Relaxed structures: In5AlP4As2

In In5AlP4As2, one Al atom in 4 was replaced by Cd, Sn or Hg. All runs used one cell of 48 atoms, in which the atoms and the lattice relaxed.

In5AlP4As2 (Pm), relaxed in r2SCAN+rVV10:
{"group": "Pm", "cell": {"a": 5.877, "b": 4.157, "c": 12.459, "beta": 90.01}, "sites": [["Al", "1a", 0.0132, 0, 0.3321], ["As", "1b", 0.7432, 0.5, 0.6658], ["As", "1b", 0.7835, 0.5, 0.3313], ["In", "1a", 0.0091, 0, 0.6628], ["In", "1a", 0.9943, 0, 0.0047], ["In", "1b", 0.4925, 0.5, 0.8384], ["In", "1b", 0.4957, 0.5, 0.4921], ["In", "1b", 0.4959, 0.5, 0.1698], ["P", "1a", 0.2421, 0, 0.1748], ["P", "1a", 0.243, 0, 0.8361], ["P", "1a", 0.2431, 0, 0.4888], ["P", "1b", 0.7443, 0.5, 0.0033]]}

Cd substituting for Al in In5AlP4As2 (Pm), 1 in 4, relaxed in r2SCAN:
48
Lattice="5.9204 -8.3514 0.0005 5.9204 8.3514 0.0005 -5.9193 0 12.5442" pbc="T T T"
In 5.952 -4.199 0.05
P 1.518 -2.076 0.045
P 7.409 -2.104 0.023
In 0.014 0 0.031
P 1.518 2.076 0.045
P 7.409 2.104 0.023
In 5.952 4.199 0.05
In 5.952 0 0.09
In 3.007 -2.12 2.128
In 8.895 -2.086 2.098
P 10.332 0 2.064
In 3.007 2.12 2.128
In 8.895 2.086 2.098
P 4.513 -4.198 2.186
P 4.477 0 2.204
P 4.513 4.198 2.186
Al 5.874 -4.148 4.162
As 1.368 -2.205 4.152
As 7.221 -2.06 4.153
Cd -0.07 0 4.166
Al 5.84 0 4.163
As 7.221 2.06 4.153
As 1.368 2.205 4.152
Al 5.874 4.148 4.162
P 4.511 -4.201 6.14
P 4.474 0 6.123
P 4.511 4.201 6.14
In 2.969 -6.265 6.199
In 3.004 -2.12 6.168
In 3.004 2.12 6.168
In 2.969 6.265 6.199
P -1.511 0 6.263
In -0.066 -4.15 8.328
As 1.528 -2.073 8.348
In 5.855 0 8.291
As 1.528 2.073 8.348
In -0.066 4.15 8.328
As 1.499 -6.246 8.372
In -0.087 0 8.354
As 1.499 6.246 8.372
P -1.454 -4.176 10.49
In -2.925 -2.083 10.526
In 2.995 -2.082 10.517
P -1.442 0 10.531
P 4.479 0 10.453
In -2.925 2.083 10.526
In 2.995 2.082 10.517
P -1.454 4.176 10.49

Cd substituting for Al in In5AlP4As2 (Pm), 1 in 4, relaxed in PBEsol:
48
Lattice="5.8949 -8.314 0.0004 5.8949 8.314 0.0004 -5.8941 0 12.4901" pbc="T T T"
In 5.927 -4.18 0.048
P 1.51 -2.066 0.047
P 7.376 -2.095 0.023
In 0.015 0 0.032
P 1.51 2.066 0.047
P 7.376 2.095 0.023
In 5.927 4.18 0.048
In 5.928 0 0.09
In 2.996 -2.11 2.118
In 8.86 -2.076 2.084
P 10.294 0 2.061
In 2.996 2.11 2.118
In 8.86 2.076 2.084
P 4.491 -4.18 2.171
P 4.455 0 2.188
P 4.491 4.18 2.171
Al 5.849 -4.133 4.144
As 1.357 -2.177 4.133
As 7.196 -2.053 4.133
Cd -0.079 0 4.147
Al 5.815 0 4.145
As 7.196 2.053 4.133
As 1.357 2.177 4.133
Al 5.849 4.133 4.144
P 4.489 -4.183 6.118
In 2.993 -2.111 6.139
P 4.452 0 6.101
In 2.993 2.111 6.139
P 4.489 4.183 6.118
In 2.957 -6.238 6.174
P -1.499 0 6.228
In 2.957 6.238 6.174
As 1.493 -6.218 8.337
In -0.068 -4.131 8.294
As 1.523 -2.062 8.311
In -0.091 0 8.318
In 5.827 0 8.256
As 1.523 2.062 8.311
In -0.068 4.131 8.294
As 1.493 6.218 8.337
P -1.448 -4.157 10.446
P 4.461 0 10.411
P -1.448 4.157 10.446
In -2.912 -2.073 10.485
In 2.983 -2.072 10.474
P -1.435 0 10.486
In -2.912 2.073 10.485
In 2.983 2.072 10.474

Cd substituting for Al in In5AlP4As2 (Pm), 1 in 4, relaxed in r2SCAN+rVV10:
48
Lattice="5.899 -8.3203 0.0005 5.899 8.3203 0.0005 -5.8979 0 12.4992" pbc="T T T"
In 5.929 -4.184 0.049
P 1.512 -2.068 0.045
P 7.381 -2.097 0.023
In 0.014 0 0.032
P 1.512 2.068 0.045
P 7.381 2.097 0.023
In 5.929 4.184 0.049
In 5.931 0 0.092
In 2.997 -2.111 2.12
In 8.864 -2.079 2.092
P 10.295 0 2.058
In 2.997 2.111 2.12
In 8.864 2.079 2.092
P 4.497 -4.183 2.177
P 4.459 0 2.196
P 4.497 4.183 2.177
Al 5.853 -4.133 4.147
As 1.363 -2.194 4.137
As 7.196 -2.053 4.138
Al 5.82 0 4.149
As 7.196 2.053 4.138
As 1.363 2.194 4.137
Al 5.853 4.133 4.147
Cd -0.067 0 4.15
P 4.494 -4.185 6.119
In 2.993 -2.112 6.147
P 4.457 0 6.101
In 2.993 2.112 6.147
P 4.494 4.185 6.119
In 2.958 -6.241 6.176
P -1.505 0 6.239
In 2.958 6.241 6.176
As 1.494 -6.222 8.341
In -0.067 -4.134 8.299
As 1.524 -2.065 8.318
In -0.087 0 8.324
In 5.834 0 8.26
As 1.524 2.065 8.318
In -0.067 4.134 8.299
As 1.494 6.222 8.341
P 4.465 0 10.416
P -1.449 -4.161 10.452
In -2.915 -2.074 10.488
In 2.984 -2.073 10.48
P -1.435 0 10.494
In -2.915 2.074 10.488
In 2.984 2.073 10.48
P -1.449 4.161 10.452

Cd substituting for Al in In5AlP4As2 (Pm), 1 in 4, relaxed in HSE06:
48
Lattice="5.905 -8.3707 0.0005 5.905 8.3707 0.0005 -5.9039 0 12.5406" pbc="T T T"
In 5.937 -4.206 0.049
P 1.51 -2.082 0.042
P 7.389 -2.107 0.022
In 0.015 0 0.023
P 1.51 2.082 0.042
P 7.389 2.107 0.022
In 5.937 4.206 0.049
In 5.938 0 0.089
In 2.997 -2.122 2.124
In 8.874 -2.091 2.096
P 10.306 0 2.057
In 2.997 2.122 2.124
In 8.874 2.091 2.096
P 4.497 -4.206 2.183
P 4.461 0 2.2
P 4.497 4.206 2.183
Al 5.857 -4.15 4.163
As 1.363 -2.215 4.153
As 7.207 -2.062 4.153
Cd -0.067 0 4.166
Al 5.823 0 4.163
As 7.207 2.062 4.153
As 1.363 2.215 4.153
Al 5.857 4.15 4.163
P 4.495 -4.208 6.142
P 4.457 0 6.123
P 4.495 4.208 6.142
In 2.968 -6.278 6.199
In 3 -2.123 6.172
In 3 2.123 6.172
In 2.968 6.278 6.199
P -1.509 0 6.27
In -0.06 -4.163 8.326
As 1.52 -2.078 8.347
In 5.844 0 8.287
As 1.52 2.078 8.347
In -0.06 4.163 8.326
As 1.493 -6.263 8.368
In -0.083 0 8.359
As 1.493 6.263 8.368
P 4.463 0 10.446
P -1.45 -4.186 10.486
In -2.915 -2.089 10.522
In 2.99 -2.088 10.513
P -1.443 0 10.53
In -2.915 2.089 10.522
In 2.99 2.088 10.513
P -1.45 4.186 10.486

Sn substituting for Al in In5AlP4As2 (Pm), 1 in 4, relaxed in r2SCAN:
48
Lattice="5.9337 -8.381 -0.0002 5.9337 8.381 -0.0002 -5.9341 0 12.5826" pbc="T T T"
In 5.967 -4.2 0.04
P 1.52 -2.092 0.033
P 7.438 -2.102 0.025
In 0.049 0 0.005
P 1.52 2.092 0.033
P 7.438 2.102 0.025
In 5.967 4.2 0.04
In 5.971 0 0.064
In 3.028 -2.103 2.088
In 8.887 -2.133 2.117
P 10.347 0 2.078
In 3.028 2.103 2.088
In 8.887 2.133 2.117
P 4.512 -4.201 2.188
P 4.504 0 2.202
P 4.512 4.201 2.188
Al 5.829 -4.141 4.177
As 1.387 -2.24 4.167
As 7.218 -2.08 4.167
Sn -0.059 0 4.182
Al 5.847 0 4.178
As 7.218 2.08 4.167
As 1.387 2.24 4.167
Al 5.829 4.141 4.177
P 4.497 0 6.146
In 2.951 -6.245 6.212
P 4.507 -4.201 6.161
In 3.028 -2.104 6.239
In 3.028 2.104 6.239
P 4.507 4.201 6.161
In 2.951 6.245 6.212
P -1.535 0 6.273
In 5.88 0 8.334
As 1.508 -6.28 8.394
In -0.056 -4.182 8.359
As 1.523 -2.094 8.385
In -0.041 0 8.394
As 1.523 2.094 8.385
In -0.056 4.182 8.359
As 1.508 6.28 8.394
P -1.455 -4.191 10.521
In -2.921 -2.094 10.548
P -1.447 0 10.542
P 4.486 0 10.501
In -2.921 2.094 10.548
P -1.455 4.191 10.521
In 3.012 -2.093 10.551
In 3.012 2.093 10.551

Sn substituting for Al in In5AlP4As2 (Pm), 1 in 4, relaxed in PBEsol:
48
Lattice="5.9091 -8.3447 -0.0002 5.9091 8.3447 -0.0002 -5.9096 0 12.5342" pbc="T T T"
In 5.944 -4.179 0.039
P 1.512 -2.085 0.032
P 7.408 -2.092 0.025
In 0.051 0 0.005
P 1.512 2.085 0.032
P 7.408 2.092 0.025
In 5.944 4.179 0.039
In 5.947 0 0.06
In 3.016 -2.09 2.075
In 8.852 -2.125 2.106
P 10.305 0 2.065
In 3.016 2.09 2.075
In 8.852 2.125 2.106
P 4.49 -4.181 2.171
P 4.487 0 2.185
P 4.49 4.181 2.171
As 1.384 -2.223 4.149
As 7.192 -2.075 4.148
As 7.192 2.075 4.148
As 1.384 2.223 4.149
Al 5.798 -4.126 4.16
Sn -0.063 0 4.165
Al 5.823 0 4.161
Al 5.798 4.126 4.16
P 4.484 -4.181 6.144
P 4.48 0 6.129
P 4.484 4.181 6.144
In 2.94 -6.217 6.188
In 3.016 -2.091 6.218
In 3.016 2.091 6.218
In 2.94 6.217 6.188
P -1.53 0 6.251
In -0.058 -4.166 8.328
In 5.853 0 8.306
In -0.058 4.166 8.328
As 1.504 -6.254 8.364
As 1.517 -2.086 8.356
In -0.043 0 8.362
As 1.517 2.086 8.356
As 1.504 6.254 8.364
P -1.448 -4.173 10.482
In -2.907 -2.085 10.511
In 3.001 -2.085 10.514
P -1.441 0 10.501
P 4.467 0 10.463
In -2.907 2.085 10.511
In 3.001 2.085 10.514
P -1.448 4.173 10.482

Sn substituting for Al in In5AlP4As2 (Pm), 1 in 4, relaxed in r2SCAN+rVV10:
48
Lattice="5.9108 -8.3525 -0.0002 5.9108 8.3525 -0.0002 -5.9112 0 12.5358" pbc="T T T"
In 5.944 -4.185 0.039
P 1.513 -2.085 0.033
P 7.409 -2.095 0.026
In 0.048 0 0.006
P 1.513 2.085 0.033
P 7.409 2.095 0.026
In 5.944 4.185 0.039
In 5.947 0 0.065
In 3.016 -2.097 2.08
In 8.854 -2.126 2.11
P 10.307 0 2.07
In 3.016 2.097 2.08
In 8.854 2.126 2.11
P 4.496 -4.186 2.178
P 4.485 0 2.194
P 4.496 4.186 2.178
Al 5.809 -4.126 4.161
As 1.384 -2.235 4.151
As 7.191 -2.072 4.151
Sn -0.053 0 4.167
Al 5.827 0 4.162
As 7.191 2.072 4.151
As 1.384 2.235 4.151
Al 5.809 4.126 4.161
P 4.49 -4.187 6.139
P 4.478 0 6.123
P 4.49 4.187 6.139
In 2.94 -6.224 6.189
In 3.016 -2.097 6.217
P -1.53 0 6.25
In 3.016 2.097 6.217
In 2.94 6.224 6.189
In -0.057 -4.168 8.328
In 5.856 0 8.301
In -0.057 4.168 8.328
As 1.502 -6.258 8.363
As 1.517 -2.087 8.355
In -0.043 0 8.361
As 1.517 2.087 8.355
As 1.502 6.258 8.363
P -1.451 -4.177 10.482
In -2.91 -2.086 10.509
In 2.999 -2.085 10.512
P -1.441 0 10.503
P 4.469 0 10.461
In -2.91 2.086 10.509
In 2.999 2.085 10.512
P -1.451 4.177 10.482

Sn substituting for Al in In5AlP4As2 (Pm), 1 in 4, relaxed in HSE06:
48
Lattice="5.9246 -8.3998 -0.0002 5.9246 8.3998 -0.0002 -5.925 0 12.5524" pbc="T T T"
In 5.961 -4.213 0.038
P 1.515 -2.094 0.034
P 7.42 -2.108 0.021
In 0.044 0 0.01
P 1.515 2.094 0.034
P 7.42 2.108 0.021
In 5.961 4.213 0.038
In 5.961 0 0.069
In 3.025 -2.119 2.087
In 8.876 -2.133 2.107
P 10.324 0 2.071
In 3.025 2.119 2.087
In 8.876 2.133 2.107
P 4.507 -4.216 2.178
P 4.484 0 2.195
P 4.507 4.216 2.178
Al 5.831 -4.139 4.167
As 1.394 -2.273 4.156
As 7.211 -2.074 4.156
Sn -0.036 0 4.173
Al 5.835 0 4.168
As 7.211 2.074 4.156
As 1.394 2.273 4.156
Al 5.831 4.139 4.167
P 4.476 0 6.133
In 2.95 -6.265 6.2
P 4.501 -4.216 6.151
In 3.027 -2.12 6.219
In 3.027 2.12 6.219
P 4.501 4.216 6.151
In 2.95 6.265 6.2
P -1.541 0 6.261
In -0.054 -4.187 8.342
In 5.869 0 8.309
In -0.054 4.187 8.342
As 1.498 -6.292 8.377
As 1.518 -2.095 8.363
In -0.048 0 8.371
As 1.518 2.095 8.363
As 1.498 6.292 8.377
P -1.459 -4.2 10.497
In -2.915 -2.096 10.525
In 3.009 -2.096 10.524
P -1.446 0 10.521
P 4.477 0 10.473
In -2.915 2.096 10.525
In 3.009 2.096 10.524
P -1.459 4.2 10.497

Hg substituting for Al in In5AlP4As2 (Pm), 1 in 4, relaxed in r2SCAN:
48
Lattice="5.9201 -8.3506 0.0005 5.9201 8.3506 0.0005 -5.919 0 12.5465" pbc="T T T"
In 5.952 -4.197 0.048
P 1.519 -2.077 0.044
P 7.41 -2.103 0.022
In 0.02 0 0.027
P 1.519 2.077 0.044
P 7.41 2.103 0.022
In 5.952 4.197 0.048
In 5.954 0 0.087
In 3.007 -2.115 2.126
In 8.893 -2.089 2.099
P 10.332 0 2.059
In 3.007 2.115 2.126
In 8.893 2.089 2.099
P 4.513 -4.197 2.185
P 4.48 0 2.203
P 4.513 4.197 2.185
Al 5.867 -4.151 4.164
As 1.369 -2.198 4.154
As 7.222 -2.063 4.155
Hg -0.104 0 4.168
Al 5.839 0 4.165
As 7.222 2.063 4.155
As 1.369 2.198 4.154
Al 5.867 4.151 4.164
P 4.51 -4.2 6.142
P 4.477 0 6.125
P 4.51 4.2 6.142
In 2.967 -6.261 6.201
In 3.005 -2.116 6.173
In 3.005 2.116 6.173
In 2.967 6.261 6.201
P -1.513 0 6.269
In -0.062 -4.151 8.33
As 1.528 -2.074 8.349
In 5.859 0 8.295
As 1.528 2.074 8.349
In -0.062 4.151 8.33
As 1.5 -6.246 8.374
In -0.079 0 8.358
As 1.5 6.246 8.374
P -1.453 -4.176 10.491
In -2.922 -2.083 10.527
In 2.997 -2.082 10.518
P -1.442 0 10.532
P 4.478 0 10.456
In -2.922 2.083 10.527
In 2.997 2.082 10.518
P -1.453 4.176 10.491

Hg substituting for Al in In5AlP4As2 (Pm), 1 in 4, relaxed in PBEsol:
48
Lattice="5.8952 -8.3132 0.0004 5.8952 8.3132 0.0004 -5.8942 0 12.4932" pbc="T T T"
In 5.928 -4.179 0.047
P 1.512 -2.067 0.047
P 7.377 -2.094 0.021
In 0.021 0 0.028
P 1.512 2.067 0.047
P 7.377 2.094 0.021
In 5.928 4.179 0.047
In 5.929 0 0.087
In 2.996 -2.107 2.116
In 8.858 -2.079 2.085
P 10.293 0 2.055
In 2.996 2.107 2.116
In 8.858 2.079 2.085
P 4.492 -4.179 2.17
P 4.458 0 2.188
P 4.492 4.179 2.17
Al 5.844 -4.136 4.145
As 1.358 -2.17 4.134
As 7.198 -2.056 4.134
Hg -0.113 0 4.15
Al 5.815 0 4.147
As 7.198 2.056 4.134
As 1.358 2.17 4.134
Al 5.844 4.136 4.145
P 4.489 -4.182 6.12
In 2.994 -2.107 6.144
P 4.456 0 6.104
In 2.994 2.107 6.144
P 4.489 4.182 6.12
In 2.956 -6.233 6.176
P -1.502 0 6.235
In 2.956 6.233 6.176
As 1.494 -6.218 8.341
In -0.066 -4.131 8.297
As 1.523 -2.064 8.313
In -0.083 0 8.322
In 5.831 0 8.261
As 1.523 2.064 8.313
In -0.066 4.131 8.297
As 1.494 6.218 8.341
P -1.447 -4.157 10.448
P 4.46 0 10.414
P -1.447 4.157 10.448
In -2.909 -2.073 10.487
In 2.985 -2.072 10.475
P -1.434 0 10.488
In -2.909 2.073 10.487
In 2.985 2.072 10.475

Hg substituting for Al in In5AlP4As2 (Pm), 1 in 4, relaxed in r2SCAN+rVV10:
48
Lattice="5.8986 -8.319 0.0005 5.8986 8.319 0.0005 -5.8975 0 12.5013" pbc="T T T"
In 5.929 -4.182 0.048
P 1.513 -2.069 0.044
P 7.383 -2.096 0.022
In 0.02 0 0.028
P 1.513 2.069 0.044
P 7.383 2.096 0.022
In 5.929 4.182 0.048
In 5.932 0 0.089
In 2.996 -2.107 2.118
In 8.861 -2.082 2.093
P 10.295 0 2.053
In 2.996 2.107 2.118
In 8.861 2.082 2.093
P 4.496 -4.181 2.177
P 4.463 0 2.195
P 4.496 4.181 2.177
Al 5.847 -4.136 4.149
As 1.363 -2.188 4.138
As 7.197 -2.055 4.139
As 7.197 2.055 4.139
As 1.363 2.188 4.138
Al 5.847 4.136 4.149
Hg -0.101 0 4.153
Al 5.819 0 4.15
P 4.494 -4.184 6.12
P 4.46 0 6.103
P 4.494 4.184 6.12
In 2.957 -6.236 6.178
In 2.993 -2.107 6.151
P -1.506 0 6.244
In 2.993 2.107 6.151
In 2.957 6.236 6.178
As 1.495 -6.222 8.344
In -0.064 -4.135 8.301
As 1.524 -2.066 8.32
In -0.079 0 8.327
In 5.837 0 8.264
As 1.524 2.066 8.32
In -0.064 4.135 8.301
As 1.495 6.222 8.344
P 4.464 0 10.418
P -1.448 -4.16 10.454
In -2.911 -2.074 10.489
In 2.986 -2.073 10.481
P -1.434 0 10.494
In -2.911 2.074 10.489
In 2.986 2.073 10.481
P -1.448 4.16 10.454

Hg substituting for Al in In5AlP4As2 (Pm), 1 in 4, relaxed in HSE06:
48
Lattice="5.9034 -8.3691 0.0005 5.9034 8.3691 0.0005 -5.9024 0 12.5437" pbc="T T T"
In 5.936 -4.203 0.049
P 1.51 -2.083 0.041
P 7.39 -2.105 0.023
In 0.021 0 0.018
P 1.51 2.083 0.041
P 7.39 2.105 0.023
In 5.936 4.203 0.049
In 5.937 0 0.088
In 2.994 -2.117 2.122
In 8.873 -2.093 2.098
P 10.31 0 2.056
In 2.994 2.117 2.122
In 8.873 2.093 2.098
P 4.494 -4.202 2.183
P 4.462 0 2.201
P 4.494 4.202 2.183
Al 5.848 -4.149 4.164
As 1.359 -2.209 4.154
As 7.208 -2.063 4.154
Hg -0.09 0 4.167
Al 5.821 0 4.164
As 7.208 2.063 4.154
As 1.359 2.209 4.154
Al 5.848 4.149 4.164
P 4.492 -4.204 6.143
P 4.458 0 6.125
P 4.492 4.204 6.143
In 2.968 -6.274 6.2
In 2.995 -2.117 6.176
In 2.995 2.117 6.176
In 2.968 6.274 6.2
P -1.503 0 6.272
In -0.059 -4.165 8.328
In 5.844 0 8.291
In -0.059 4.165 8.328
As 1.495 -6.264 8.37
As 1.518 -2.08 8.35
In -0.077 0 8.365
As 1.518 2.08 8.35
As 1.495 6.264 8.37
P 4.461 0 10.449
P -1.448 -4.185 10.489
In -2.912 -2.09 10.524
In 2.991 -2.088 10.516
P -1.443 0 10.533
In -2.912 2.09 10.524
In 2.991 2.088 10.516
P -1.448 4.185 10.489
